Relaxed structures: IrSi

Films of IrSi with (001) faces were cut to different thicknesses. Each has the bulk's composition, and bare surfaces. The in-plane lattice was held at the bulk's, and all atoms relaxed.

The (001) surface of IrSi (Pnma), 6.3 Å film, relaxed in PBEsol (GPAW):
8
Lattice="5.5316 0 0 0 3.2436 0 0 0 18.47" pbc="T T F"
Si 4.02 0.811 6.63
Ir 0.059 2.433 7.509
Ir 2.77 2.433 7.814
Si 1.144 0.811 8.899
Si 4.388 2.433 9.571
Ir 2.762 0.811 10.656
Ir 5.473 0.811 10.961
Si 1.511 2.433 11.84

The (001) surface of IrSi (Pnma), 9.4 Å film, relaxed in PBEsol (GPAW):
12
Lattice="5.5316 0 0 0 3.2436 0 0 0 21.6005" pbc="T T F"
Si 3.902 0.811 6.681
Ir 5.504 2.433 7.468
Ir 2.698 2.433 7.939
Si 1.025 0.811 8.844
Si 4.461 2.433 9.616
Ir 2.755 0.811 10.543
Ir 5.52 0.811 11.058
Si 1.696 2.433 11.984
Si 3.791 0.811 12.756
Ir 5.463 2.433 13.662
Ir 2.738 2.433 14.133
Si 1.136 0.811 14.92
